Relaxed structures: ScIn2AlN4

In ScIn2AlN4, every Sc atom was replaced by Ga or Y. Each began in the structure of ScIn2AlN4, and the atoms and the lattice relaxed within its symmetry.

ScIn2AlN4 (I-4), relaxed in LDA (GPAW):
{"group": "I-4", "cell": {"a": 4.731, "c": 9.521}, "sites": [["Al", "2a", 0, 0, 0], ["In", "2b", 0, 0, 0.5], ["In", "2d", 0, 0.5, 0.75], ["N", "8g", 0.2207, 0.2338, 0.1184], ["Sc", "2c", 0, 0.5, 0.25]]}

YIn2AlN4 (I-4), relaxed in PBEsol (VASP):
{"group": "I-4", "cell": {"a": 4.873, "c": 9.821}, "sites": [["Al", "2a", 0, 0, 0], ["In", "2b", 0, 0, 0.5], ["In", "2d", 0, 0.5, 0.75], ["N", "8g", 0.2202, 0.7678, 0.8871], ["Y", "2c", 0, 0.5, 0.25]]}

YIn2AlN4 (I-4), relaxed in LDA (GPAW):
{"group": "I-4", "cell": {"a": 4.821, "c": 9.729}, "sites": [["Al", "2a", 0, 0, 0], ["In", "2b", 0, 0, 0.5], ["In", "2d", 0, 0.5, 0.75], ["N", "8g", 0.2206, 0.7662, 0.887], ["Y", "2c", 0, 0.5, 0.25]]}

YIn2AlN4 (I-4), held on the lattice of ScIn2AlN4, relaxed in r2SCAN (VASP):
{"group": "I-4", "cell": {"a": 4.802, "c": 9.621}, "sites": [["Al", "2a", 0, 0, 0], ["In", "2b", 0, 0, 0.5], ["In", "2d", 0, 0.5, 0.75], ["N", "8g", 0.2183, 0.7673, 0.8881], ["Y", "2c", 0, 0.5, 0.25]]}

YIn2AlN4 (I-4), held on the lattice of ScIn2AlN4, relaxed in PBEsol (VASP):
{"group": "I-4", "cell": {"a": 4.784, "c": 9.614}, "sites": [["Al", "2a", 0, 0, 0], ["In", "2b", 0, 0, 0.5], ["In", "2d", 0, 0.5, 0.75], ["N", "8g", 0.2197, 0.767, 0.8875], ["Y", "2c", 0, 0.5, 0.25]]}

YIn2AlN4 (I-4), held on the lattice of ScIn2AlN4, relaxed in LDA (GPAW):
{"group": "I-4", "cell": {"a": 4.731, "c": 9.521}, "sites": [["Al", "2a", 0, 0, 0], ["In", "2b", 0, 0, 0.5], ["In", "2d", 0, 0.5, 0.75], ["N", "8g", 0.2201, 0.7655, 0.8874], ["Y", "2c", 0, 0.5, 0.25]]}
